Relaxed structures: PbTiAs2O8

Biaxial strain was applied to PbTiAs2O8 in the (010) plane. Positive strain is tensile. Indices refer to the conventional cell of the ordered crystal (C2/m). The atoms and the rest of the lattice relaxed, so that the only stress is the imposed one.

PbTiAs2O8 (C2/m), +1.5% biaxial strain in the (010) plane, relaxed in HSE06 (VASP):
{"group": "C2/m", "cell": {"a": 8.492, "b": 5.425, "c": 7.613, "beta": 92.17}, "sites": [["As", "4i", 0.1413, 0.5, 0.2856], ["O", "4i", 0.2056, 0.5, 0.0824], ["O", "4i", 0.2187, 0, 0.5517], ["O", "8j", 0.0255, 0.2466, 0.3119], ["Pb", "2a", 0, 0, 0], ["Ti", "2c", 0, 0, 0.5]]}

PbTiAs2O8 (C2/m), +1.5% biaxial strain in the (010) plane, relaxed in PBEsol (VASP):
{"group": "C2/m", "cell": {"a": 8.418, "b": 5.444, "c": 7.515, "beta": 92.74}, "sites": [["As", "4i", 0.1378, 0.5, 0.2819], ["O", "4i", 0.2027, 0.5, 0.0741], ["O", "4i", 0.223, 0, 0.5457], ["O", "8j", 0.0186, 0.2449, 0.3074], ["Pb", "2a", 0, 0, 0], ["Ti", "2c", 0, 0, 0.5]]}

PbTiAs2O8 (C2/m), +1.5% biaxial strain in the (010) plane, relaxed in r2SCAN (VASP):
{"group": "C2/m", "cell": {"a": 8.389, "b": 5.44, "c": 7.564, "beta": 93.11}, "sites": [["As", "4i", 0.136, 0.5, 0.2838], ["O", "4i", 0.2003, 0.5, 0.0791], ["O", "4i", 0.2246, 0, 0.5462], ["O", "8j", 0.0182, 0.2464, 0.3087], ["Pb", "2a", 0, 0, 0], ["Ti", "2c", 0, 0, 0.5]]}

PbTiAs2O8 (C2/m), +3% biaxial strain in the (010) plane, relaxed in HSE06 (VASP):
{"group": "C2/m", "cell": {"a": 8.617, "b": 5.387, "c": 7.725, "beta": 92.17}, "sites": [["As", "4i", 0.1446, 0.5, 0.2869], ["O", "4i", 0.2073, 0.5, 0.0861], ["O", "4i", 0.2148, 0, 0.5555], ["O", "8j", 0.0294, 0.2463, 0.3137], ["Pb", "2a", 0, 0, 0], ["Ti", "2c", 0, 0, 0.5]]}

PbTiAs2O8 (C2/m), +3% biaxial strain in the (010) plane, relaxed in PBEsol (VASP):
{"group": "C2/m", "cell": {"a": 8.542, "b": 5.403, "c": 7.626, "beta": 92.74}, "sites": [["As", "4i", 0.1411, 0.5, 0.283], ["O", "4i", 0.2047, 0.5, 0.0778], ["O", "4i", 0.2191, 0, 0.5496], ["O", "8j", 0.0225, 0.2446, 0.3089], ["Pb", "2a", 0, 0, 0], ["Ti", "2c", 0, 0, 0.5]]}

PbTiAs2O8 (C2/m), +3% biaxial strain in the (010) plane, relaxed in r2SCAN (VASP):
{"group": "C2/m", "cell": {"a": 8.513, "b": 5.399, "c": 7.676, "beta": 93.11}, "sites": [["As", "4i", 0.1393, 0.5, 0.2849], ["O", "4i", 0.2019, 0.5, 0.0825], ["O", "4i", 0.2208, 0, 0.5501], ["O", "8j", 0.0221, 0.246, 0.3103], ["Pb", "2a", 0, 0, 0], ["Ti", "2c", 0, 0, 0.5]]}

PbTiAs2O8 (C2/m), +4.5% biaxial strain in the (010) plane, relaxed in HSE06 (VASP):
{"group": "C2/m", "cell": {"a": 8.743, "b": 5.35, "c": 7.838, "beta": 92.17}, "sites": [["As", "4i", 0.1477, 0.5, 0.2882], ["O", "4i", 0.2084, 0.5, 0.0895], ["O", "4i", 0.2111, 0, 0.5593], ["O", "8j", 0.0332, 0.246, 0.3157], ["Pb", "2a", 0, 0, 0], ["Ti", "2c", 0, 0, 0.5]]}

PbTiAs2O8 (C2/m), +4.5% biaxial strain in the (010) plane, relaxed in PBEsol (VASP):
{"group": "C2/m", "cell": {"a": 8.667, "b": 5.365, "c": 7.737, "beta": 92.74}, "sites": [["As", "4i", 0.1442, 0.5, 0.2841], ["O", "4i", 0.2061, 0.5, 0.0812], ["O", "4i", 0.2153, 0, 0.5536], ["O", "8j", 0.0264, 0.2442, 0.3106], ["Pb", "2a", 0, 0, 0], ["Ti", "2c", 0, 0, 0.5]]}

PbTiAs2O8 (C2/m), +4.5% biaxial strain in the (010) plane, relaxed in r2SCAN (VASP):
{"group": "C2/m", "cell": {"a": 8.637, "b": 5.361, "c": 7.788, "beta": 93.11}, "sites": [["As", "4i", 0.1424, 0.5, 0.286], ["O", "4i", 0.203, 0.5, 0.0858], ["O", "4i", 0.217, 0, 0.554], ["O", "8j", 0.0259, 0.2456, 0.3121], ["Pb", "2a", 0, 0, 0], ["Ti", "2c", 0, 0, 0.5]]}

PbTiAs2O8 (C2/m), +4.5% biaxial strain in the (010) plane, other dimensions held, relaxed in HSE06 (VASP):
{"group": "C2/m", "cell": {"a": 8.743, "b": 5.466, "c": 7.838, "beta": 92.17}, "sites": [["As", "4i", 0.1462, 0.5, 0.2892], ["O", "4i", 0.2079, 0.5, 0.0907], ["O", "4i", 0.2106, 0, 0.5599], ["O", "8j", 0.0343, 0.2472, 0.3172], ["Pb", "2a", 0, 0, 0], ["Ti", "2c", 0, 0, 0.5]]}

PbTiAs2O8 (C2/m), +4.5% biaxial strain in the (010) plane, other dimensions held, relaxed in PBEsol (VASP):
{"group": "C2/m", "cell": {"a": 8.667, "b": 5.487, "c": 7.737, "beta": 92.74}, "sites": [["As", "4i", 0.1426, 0.5, 0.2849], ["O", "4i", 0.2055, 0.5, 0.0823], ["O", "4i", 0.2147, 0, 0.5546], ["O", "8j", 0.0277, 0.2452, 0.312], ["Pb", "2a", 0, 0, 0], ["Ti", "2c", 0, 0, 0.5]]}

PbTiAs2O8 (C2/m), +4.5% biaxial strain in the (010) plane, other dimensions held, relaxed in r2SCAN (VASP):
{"group": "C2/m", "cell": {"a": 8.637, "b": 5.482, "c": 7.788, "beta": 93.11}, "sites": [["As", "4i", 0.1408, 0.5, 0.2869], ["O", "4i", 0.2024, 0.5, 0.0869], ["O", "4i", 0.2165, 0, 0.5548], ["O", "8j", 0.0271, 0.2467, 0.3136], ["Pb", "2a", 0, 0, 0], ["Ti", "2c", 0, 0, 0.5]]}
